Relaxed structures: LaPt3Cu2

One point defect at a time was put into LaPt3Cu2: La-on-Cu antisite; Pt interstitial. The perfect cell has 36 atoms. Its lattice was held, and the atoms relaxed.

LaPt3Cu2 (P6/mmm), relaxed in PBEsol:
{"group": "P6/mmm", "cell": {"a": 5.377, "c": 4.067}, "sites": [["Cu", "2c", "1/3", "2/3", 0], ["La", "1a", 0, 0, 0], ["Pt", "3g", 0, 0.5, 0.5]]}

A neutral La-on-Cu antisite in LaPt3Cu2 (P6/mmm), 36-atom cell, relaxed in r2SCAN:
{"group": "R32", "cell": {"a": 9.391, "c": 24.499}, "sites": [["Cu", "3b", 0, 0, 0.5], ["Cu", "6c", 0, 0, 0.1706], ["Cu", "6c", 0, 0, 0.3317], ["Cu", "9d", 0, 0.3177, 0], ["Cu", "9e", 0, 0.311, 0.5], ["La", "3a", 0, 0, 0], ["La", "9d", 0, 0.6341, 0], ["La", "9e", 0, 0.6605, 0.5], ["Pt", "18f", 0.0009, 0.1692, 0.2506], ["Pt", "18f", 0.0021, 0.1716, 0.9091], ["Pt", "18f", 0.0035, 0.1672, 0.5859]]}

A neutral La-on-Cu antisite in LaPt3Cu2 (P6/mmm), 36-atom cell, relaxed in PBEsol:
{"group": "R32", "cell": {"a": 9.313, "c": 24.4}, "sites": [["Cu", "3a", 0, 0, 0], ["Cu", "6c", 0, 0, 0.1682], ["Cu", "6c", 0, 0, 0.3295], ["Cu", "9d", 0, 0.312, 0], ["Cu", "9e", 0, 0.318, 0.5], ["La", "3b", 0, 0, 0.5], ["La", "9d", 0, 0.6609, 0], ["La", "9e", 0, 0.6359, 0.5], ["Pt", "18f", 0.0011, 0.1692, 0.7506], ["Pt", "18f", 0.0018, 0.1711, 0.4094], ["Pt", "18f", 0.0036, 0.1673, 0.0858]]}

A neutral Pt interstitial in LaPt3Cu2 (P6/mmm), 36-atom cell, relaxed in r2SCAN:
{"group": "R-3m", "cell": {"a": 9.391, "c": 24.499}, "sites": [["Cu", "36i", 0.0013, 0.3313, 0.5834], ["La", "6c", 0, 0, 0.0837], ["La", "6c", 0, 0, 0.2395], ["La", "6c", 0, 0, 0.3907], ["Pt", "3b", 0, 0, 0.5], ["Pt", "9d", 0, 0.5, 0.5], ["Pt", "9e", 0, 0.5, 0], ["Pt", "18h", 0.0022, 0.5011, 0.8333], ["Pt", "18h", 0.0044, 0.5022, 0.6649]]}

A neutral Pt interstitial in LaPt3Cu2 (P6/mmm), 36-atom cell, relaxed in PBEsol:
{"group": "R-3m", "cell": {"a": 9.313, "c": 24.4}, "sites": [["Cu", "36i", 0.0018, 0.3309, 0.0834], ["La", "6c", 0, 0, 0.1094], ["La", "6c", 0, 0, 0.2596], ["La", "6c", 0, 0, 0.4164], ["Pt", "3a", 0, 0, 0], ["Pt", "9d", 0, 0.5, 0.5], ["Pt", "9e", 0, 0.5, 0], ["Pt", "18h", 0.002, 0.501, 0.3334], ["Pt", "18h", 0.0041, 0.502, 0.1646]]}
